Relaxed structures: KCuO

In KCuO, one K atom in 12 was replaced by Rb or Tl. All runs used one cell of 36 atoms, in which the atoms and the lattice relaxed.

KCuO (I4/mmm), relaxed in WC (SIESTA):
{"group": "I4/mmm", "cell": {"a": 9.191, "c": 5.399}, "sites": [["Cu", "8h", 0.1397, 0.1397, 0.5], ["K", "8i", 0, 0.3103, 0], ["O", "8j", 0, 0.282, 0.5]]}

Rb substituting for K in KCuO (I4/mmm), 1 in 12, relaxed in r2SCAN (VASP):
{"group": "Imm2", "cell": {"a": 9.302, "b": 16.555, "c": 9.262}, "sites": [["Cu", "4c", 0.1375, 0.5, 0.863], ["Cu", "4c", 0.1385, 0.5, 0.1419], ["Cu", "8e", 0.139, 0.1663, 0.8605], ["Cu", "8e", 0.139, 0.1706, 0.1386], ["K", "2a", 0, 0, 0.6878], ["K", "4c", 0.1894, 0.5, 0.5014], ["K", "4d", 0, 0.333, 0.6891], ["K", "4d", 0, 0.3354, 0.3123], ["K", "8e", 0.1887, 0.1669, 0.4995], ["O", "2b", 0, 0.5, 0.2819], ["O", "2b", 0, 0.5, 0.7221], ["O", "4c", 0.2234, 0, 0.5021], ["O", "4d", 0, 0.1664, 0.721], ["O", "4d", 0, 0.1733, 0.2778], ["O", "8e", 0.2217, 0.3334, 0.4999], ["Rb", "2a", 0, 0, 0.297]]}

Rb substituting for K in KCuO (I4/mmm), 1 in 12, relaxed in PBEsol (VASP):
{"group": "Imm2", "cell": {"a": 9.245, "b": 16.505, "c": 9.21}, "sites": [["Cu", "4c", 0.1377, 0.5, 0.1371], ["Cu", "4c", 0.1385, 0.5, 0.8585], ["Cu", "8e", 0.1389, 0.1663, 0.1393], ["Cu", "8e", 0.1389, 0.1701, 0.8615], ["K", "2a", 0, 0, 0.3111], ["K", "4c", 0.19, 0.5, 0.4989], ["K", "4d", 0, 0.3331, 0.3099], ["K", "4d", 0, 0.3352, 0.6888], ["K", "8e", 0.1897, 0.167, 0.5004], ["O", "2b", 0, 0.5, 0.2786], ["O", "2b", 0, 0.5, 0.7178], ["O", "4c", 0.2223, 0, 0.4981], ["O", "4d", 0, 0.1665, 0.2797], ["O", "4d", 0, 0.173, 0.7214], ["O", "8e", 0.221, 0.3336, 0.5001], ["Rb", "2a", 0, 0, 0.7032]]}

Rb substituting for K in KCuO (I4/mmm), 1 in 12, relaxed in WC (SIESTA):
{"group": "Imm2", "cell": {"a": 9.227, "b": 16.281, "c": 9.185}, "sites": [["Cu", "4c", 0.1382, 0.5, 0.8623], ["Cu", "4c", 0.1393, 0.5, 0.1418], ["Cu", "8e", 0.1396, 0.1661, 0.8603], ["Cu", "8e", 0.1396, 0.1705, 0.1391], ["K", "2a", 0, 0, 0.6881], ["K", "4c", 0.1892, 0.5, 0.5012], ["K", "4d", 0, 0.333, 0.6902], ["K", "4d", 0, 0.3354, 0.3121], ["K", "8e", 0.1889, 0.1668, 0.4996], ["O", "2b", 0, 0.5, 0.2841], ["O", "2b", 0, 0.5, 0.719], ["O", "4c", 0.2197, 0, 0.5016], ["O", "4d", 0, 0.1663, 0.7181], ["O", "4d", 0, 0.1732, 0.281], ["O", "8e", 0.2185, 0.3336, 0.5001], ["Rb", "2a", 0, 0, 0.2951]]}

Tl substituting for K in KCuO (I4/mmm), 1 in 12, relaxed in r2SCAN (VASP):
{"group": "Imm2", "cell": {"a": 9.185, "b": 16.542, "c": 9.255}, "sites": [["Cu", "4c", 0.141, 0.5, 0.8651], ["Cu", "4c", 0.1425, 0.5, 0.1429], ["Cu", "8e", 0.1396, 0.1665, 0.1375], ["Cu", "8e", 0.1398, 0.1683, 0.8577], ["K", "2a", 0, 0, 0.3118], ["K", "4c", 0.193, 0.5, 0.4994], ["K", "4d", 0, 0.3331, 0.3082], ["K", "4d", 0, 0.3353, 0.6876], ["K", "8e", 0.189, 0.1668, 0.4992], ["O", "2b", 0, 0.5, 0.2805], ["O", "2b", 0, 0.5, 0.7261], ["O", "4c", 0.2161, 0, 0.5039], ["O", "4d", 0, 0.1667, 0.2778], ["O", "4d", 0, 0.1723, 0.7171], ["O", "8e", 0.2204, 0.3341, 0.4977], ["Tl", "2a", 0, 0, 0.7096]]}

Tl substituting for K in KCuO (I4/mmm), 1 in 12, relaxed in PBEsol (VASP):
{"group": "Imm2", "cell": {"a": 9.134, "b": 16.482, "c": 9.206}, "sites": [["Cu", "4c", 0.1406, 0.5, 0.8656], ["Cu", "4c", 0.1426, 0.5, 0.1436], ["Cu", "8e", 0.1395, 0.1666, 0.1371], ["Cu", "8e", 0.1395, 0.1676, 0.8575], ["K", "2a", 0, 0, 0.3119], ["K", "4c", 0.1941, 0.5, 0.4995], ["K", "4d", 0, 0.3332, 0.3077], ["K", "4d", 0, 0.3351, 0.6884], ["K", "8e", 0.1897, 0.1667, 0.499], ["O", "2b", 0, 0.5, 0.2817], ["O", "2b", 0, 0.5, 0.7256], ["O", "4c", 0.2158, 0, 0.5041], ["O", "4d", 0, 0.1668, 0.2782], ["O", "4d", 0, 0.172, 0.7161], ["O", "8e", 0.2198, 0.3342, 0.4974], ["Tl", "2a", 0, 0, 0.7105]]}

Tl substituting for K in KCuO (I4/mmm), 1 in 12, relaxed in WC (SIESTA):
{"group": "Imm2", "cell": {"a": 9.122, "b": 16.238, "c": 9.189}, "sites": [["Cu", "4c", 0.1409, 0.5, 0.8673], ["Cu", "4c", 0.1439, 0.5, 0.1462], ["Cu", "8e", 0.1399, 0.1662, 0.1361], ["Cu", "8e", 0.1404, 0.1669, 0.8557], ["K", "2a", 0, 0, 0.3144], ["K", "4c", 0.1917, 0.5, 0.5016], ["K", "4d", 0, 0.333, 0.3072], ["K", "4d", 0, 0.3351, 0.6873], ["K", "8e", 0.1887, 0.1666, 0.4977], ["O", "2b", 0, 0.5, 0.2852], ["O", "2b", 0, 0.5, 0.7252], ["O", "4c", 0.2132, 0, 0.5057], ["O", "4d", 0, 0.1663, 0.2789], ["O", "4d", 0, 0.1719, 0.7126], ["O", "8e", 0.2174, 0.3342, 0.4963], ["Tl", "2a", 0, 0, 0.7187]]}
